Relaxed structures: InP

One point defect at a time was put into InP: P vacancy; P-on-In antisite. The perfect cell has 32 atoms. Its lattice was held, and the atoms relaxed.

A neutral P vacancy in InP (F-43m), 32-atom cell, relaxed in LDA (VASP):
{"group": "I-43m", "cell": {"a": 11.667}, "sites": [["In", "8c", 0.1119, 0.1119, 0.8881], ["In", "24g", 0.1255, 0.3734, 0.6266], ["P", "6b", 0, 0, 0.5], ["P", "24g", 0.0006, 0.2464, 0.7536]]}

A neutral P-on-In antisite in InP (F-43m), 32-atom cell, relaxed in LDA (VASP):
{"group": "I-43m", "cell": {"a": 11.667}, "sites": [["In", "6b", 0, 0, 0.5], ["In", "24g", 0.0007, 0.2484, 0.7516], ["P", "2a", 0, 0, 0], ["P", "8c", 0.1194, 0.1194, 0.1194], ["P", "24g", 0.1245, 0.3742, 0.3742]]}
